Orthorhombic Ag2GeS2Te from first principles

Ag2GeS2Te was derived from Ag2SnS2Te (Cmc21) by replacing Sn by Ge.

How was it computed?
Structure relaxed by HSE06 in the program VASP. Also run on that structure: r2SCAN+rVV10 (VASP). Relaxed separately: r2SCAN (VASP) and the machine-learned potential MACE-MPA-0.

Computing times, on virtual CPUs of a shared Intel Xeon server
Method | k-points | One run
HSE06 (VASP) | 3×3×3 | 7.4 min on 16 CPUs
r2SCAN (VASP) | 4×4×4 | 5.4 min on 2 CPUs
r2SCAN+rVV10 (VASP) | 4×4×4 | 6.5 min on 2 CPUs
MS0 (VASP) | 4×4×4 | 4.9 min on 2 CPUs
TPSSh (VASP) | 2×2×2 | 3.1 min on 8 CPUs
MACE-MPA-0 | n/a | under 1 s on 1 CPU
One run is the wall time to compute the 12-atom cell from scratch, at fixed geometry with those k-points, plus any analysis of its bands, orbitals and charges, which differs between methods. Semilocal runs correct the energies, forces and stresses of HSE06 (VASP) for a coarse k-mesh, and a single run's time leaves them out.

Spin-orbit coupling is left out of the properties listed below, though the crystal holds Te. The formation energy's elemental references include the S8 molecule. The HSE06 k-mesh is coarse, which can put its gap about 0.05 eV off.

Where are the atoms?
Orthorhombic, Cmc21 (No. 36), with a = 12.090 Å, b = 7.290 Å, c = 6.937 Å
S 8b (0.1552, 0.179, 0.134)
Ag 8b (0.1758, 0.148, 0.499)
Ge 4a (0, 0.316, 0.058)
Te 4a (0, 0.657, 0.176)

Ag has 3 S at 2.55 to 2.58 and 1 Te at 2.84 Å; Ge has 2 S at 2.19 and 2 Te at 2.62 to 2.66 Å.

What does the calculation predict?
Property | Method and value
Band gap (eV) | HSE06 gives 1.46, r2SCAN gives 0.79, r2SCAN+rVV10 gives 0.81
Formation energy (eV/atom) | HSE06 gives −0.245, r2SCAN gives −0.224, MACE-MPA-0 gives −0.189
Volume per atom (Å³) | HSE06 gives 25.47, r2SCAN gives 25.19, MACE-MPA-0 gives 26.05
Bulk modulus (GPa) | MACE-MPA-0 gives 41
Harmonic-mean electron mass (m_e) | r2SCAN gives 0.127
Harmonic-mean hole mass (m_e) | r2SCAN gives 0.23

In HSE06 the gap is direct; the valence edge is mainly S p, Ag d and Te p. Local-orbital LDA in the program PySCF disagrees on the band gap, giving 0.30 eV. LDA in the program GPAW disagrees on the band gap, giving 0.30 eV.

What is known of its stability?
At 0 K, MACE-MPA-0 finds no imaginary vibration in a supercell of 24 atoms.